Relaxed structures: Sr4Ti3O10

A uniaxial stress strained Sr4Ti3O10 along [100]. Positive strain is tensile. Indices refer to the conventional cell of the ordered crystal (I4/mmm). The atoms and the rest of the lattice relaxed, so that the only stress is the imposed one.

Sr4Ti3O10 (I4/mmm), -1.6% uniaxial strain along [100], relaxed in PBEsol (VASP):
{"group": "Immm", "cell": {"a": 3.831, "b": 3.906, "c": 28.151}, "sites": [["O", "2b", 0, 0.5, 0.5], ["O", "2d", 0, 0.5, 0], ["O", "4i", 0, 0, 0.0695], ["O", "4i", 0, 0, 0.2096], ["O", "4j", 0, 0.5, 0.1389], ["O", "4j", 0, 0.5, 0.361], ["Sr", "4i", 0, 0, 0.2974], ["Sr", "4i", 0, 0, 0.4315], ["Ti", "2a", 0, 0, 0], ["Ti", "4i", 0, 0, 0.1402]]}

Sr4Ti3O10 (I4/mmm), -0.8% uniaxial strain along [100], relaxed in PBEsol (VASP):
{"group": "Immm", "cell": {"a": 3.862, "b": 3.899, "c": 28.09}, "sites": [["O", "2b", 0, 0.5, 0.5], ["O", "2d", 0, 0.5, 0], ["O", "4i", 0, 0, 0.0695], ["O", "4i", 0, 0, 0.2096], ["O", "4j", 0, 0.5, 0.139], ["O", "4j", 0, 0.5, 0.361], ["Sr", "4i", 0, 0, 0.2975], ["Sr", "4i", 0, 0, 0.4315], ["Ti", "2a", 0, 0, 0], ["Ti", "4i", 0, 0, 0.1403]]}

Sr4Ti3O10 (I4/mmm), +0.8% uniaxial strain along [100], relaxed in PBEsol (VASP):
{"group": "Immm", "cell": {"a": 3.887, "b": 3.924, "c": 27.974}, "sites": [["O", "2b", 0, 0.5, 0.5], ["O", "2d", 0, 0.5, 0], ["O", "4i", 0, 0, 0.0695], ["O", "4i", 0, 0, 0.2097], ["O", "4j", 0, 0.5, 0.139], ["O", "4j", 0, 0.5, 0.361], ["Sr", "4i", 0, 0, 0.2978], ["Sr", "4i", 0, 0, 0.4315], ["Ti", "2a", 0, 0, 0], ["Ti", "4i", 0, 0, 0.1403]]}

Sr4Ti3O10 (I4/mmm), +1.6% uniaxial strain along [100], relaxed in PBEsol (VASP):
{"group": "Immm", "cell": {"a": 3.881, "b": 3.955, "c": 27.918}, "sites": [["O", "2b", 0, 0.5, 0.5], ["O", "2d", 0, 0.5, 0], ["O", "4i", 0, 0, 0.0696], ["O", "4i", 0, 0, 0.2097], ["O", "4j", 0, 0.5, 0.139], ["O", "4j", 0, 0.5, 0.361], ["Sr", "4i", 0, 0, 0.2979], ["Sr", "4i", 0, 0, 0.4316], ["Ti", "2a", 0, 0, 0], ["Ti", "4i", 0, 0, 0.1404]]}

Sr4Ti3O10 (I4/mmm), +1.6% uniaxial strain along [100], other dimensions held, relaxed in PBEsol (VASP):
{"group": "Immm", "cell": {"a": 3.893, "b": 3.955, "c": 28.031}, "sites": [["O", "2b", 0, 0.5, 0.5], ["O", "2d", 0, 0.5, 0], ["O", "4i", 0, 0, 0.0695], ["O", "4i", 0, 0, 0.2095], ["O", "4j", 0, 0.5, 0.139], ["O", "4j", 0, 0.5, 0.361], ["Sr", "4i", 0, 0, 0.298], ["Sr", "4i", 0, 0, 0.4316], ["Ti", "2a", 0, 0, 0], ["Ti", "4i", 0, 0, 0.1403]]}
